Relaxed structures: SrCu2Si2

Films of SrCu2Si2 with (100) faces were cut to different thicknesses. Each has the bulk's composition, and bare surfaces. The in-plane lattice was held at the bulk's, and all atoms relaxed.

SrCu2Si2 (I4/mmm), relaxed in r2SCAN:
{"group": "I4/mmm", "cell": {"a": 4.169, "c": 9.92}, "sites": [["Cu", "4d", 0, 0.5, 0.25], ["Si", "4e", 0, 0, 0.3757], ["Sr", "2a", 0, 0, 0]]}

SrCu2Si2 (I4/mmm), relaxed in PBEsol:
{"group": "I4/mmm", "cell": {"a": 4.13, "c": 9.854}, "sites": [["Cu", "4d", 0, 0.5, 0.25], ["Si", "4e", 0, 0, 0.3756], ["Sr", "2a", 0, 0, 0]]}

The (100) surface of SrCu2Si2 (I4/mmm), 4.1 Å film, relaxed in r2SCAN:
10
Lattice="9.9234 0 0 0 4.1687 0 0 0 15.0649" pbc="T T F"
Sr 4.962 2.084 6.292
Si 1.186 2.084 6.463
Si 8.737 2.084 6.463
Cu 2.262 0 6.816
Cu 7.662 0 6.816
Cu 2.7 2.084 8.249
Cu 7.223 2.084 8.249
Si 3.776 0 8.602
Si 6.148 0 8.602
Sr 0 0 8.773

The (100) surface of SrCu2Si2 (I4/mmm), 4.1 Å film, relaxed in PBEsol:
10
Lattice="9.8544 0 0 0 4.1298 0 0 0 15.0649" pbc="T T F"
Sr 4.927 2.065 6.323
Si 1.189 2.065 6.45
Si 8.666 2.065 6.45
Cu 2.259 0 6.804
Cu 7.595 0 6.804
Cu 2.668 2.065 8.261
Cu 7.186 2.065 8.261
Si 3.739 0 8.615
Si 6.116 0 8.615
Sr 0 0 8.741

The (100) surface of SrCu2Si2 (I4/mmm), 6.2 Å film, relaxed in r2SCAN:
15
Lattice="9.9234 0 0 0 4.1687 0 0 0 17.1299" pbc="T T F"
Si 1.2 2.084 6.383
Sr 4.962 2.084 6.395
Si 8.723 2.084 6.383
Cu 2.301 0 6.726
Cu 7.623 0 6.726
Sr 0 0 8.565
Si 3.758 0 8.565
Si 6.166 0 8.565
Cu 2.511 2.084 8.565
Cu 7.412 2.084 8.565
Cu 2.301 0 10.404
Cu 7.623 0 10.404
Si 1.2 2.084 10.746
Sr 4.962 2.084 10.735
Si 8.723 2.084 10.746

The (100) surface of SrCu2Si2 (I4/mmm), 6.2 Å film, relaxed in PBEsol:
15
Lattice="9.8544 0 0 0 4.1298 0 0 0 17.1299" pbc="T T F"
Si 1.203 2.065 6.395
Sr 4.927 2.065 6.411
Si 8.652 2.065 6.395
Cu 2.299 0 6.723
Cu 7.556 0 6.723
Sr 0 0 8.565
Si 3.728 0 8.565
Si 6.126 0 8.565
Cu 2.486 2.065 8.565
Cu 7.368 2.065 8.565
Cu 2.299 0 10.407
Cu 7.556 0 10.407
Si 1.203 2.065 10.735
Sr 4.927 2.065 10.719
Si 8.652 2.065 10.735

The (100) surface of SrCu2Si2 (I4/mmm), 8.3 Å film, relaxed in r2SCAN:
20
Lattice="9.9234 0 0 0 4.1687 0 0 0 19.1948" pbc="T T F"
Si 1.205 2.084 6.367
Sr 4.962 2.084 6.361
Si 8.718 2.084 6.367
Cu 2.287 0 6.706
Cu 7.636 0 6.706
Cu 2.495 2.084 8.466
Cu 7.429 2.084 8.466
Sr 0 0 8.604
Si 3.732 0 8.552
Si 6.191 0 8.552
Si 1.229 2.084 10.643
Sr 4.962 2.084 10.591
Si 8.694 2.084 10.643
Cu 2.467 0 10.728
Cu 7.456 0 10.728
Cu 2.674 2.084 12.489
Cu 7.249 2.084 12.489
Sr 0 0 12.834
Si 3.757 0 12.828
Si 6.167 0 12.828

The (100) surface of SrCu2Si2 (I4/mmm), 8.3 Å film, relaxed in PBEsol:
20
Lattice="9.8544 0 0 0 4.1298 0 0 0 19.1948" pbc="T T F"
Si 1.206 2.065 6.389
Sr 4.927 2.065 6.401
Si 8.649 2.065 6.389
Cu 2.288 0 6.717
Cu 7.567 0 6.717
Cu 2.474 2.065 8.487
Cu 7.38 2.065 8.487
Sr 0 0 8.598
Si 3.703 0 8.574
Si 6.151 0 8.574
Si 1.224 2.065 10.621
Sr 4.927 2.065 10.596
Si 8.63 2.065 10.621
Cu 2.453 0 10.707
Cu 7.402 0 10.707
Cu 2.64 2.065 12.478
Cu 7.215 2.065 12.478
Sr 0 0 12.793
Si 3.721 0 12.806
Si 6.133 0 12.806
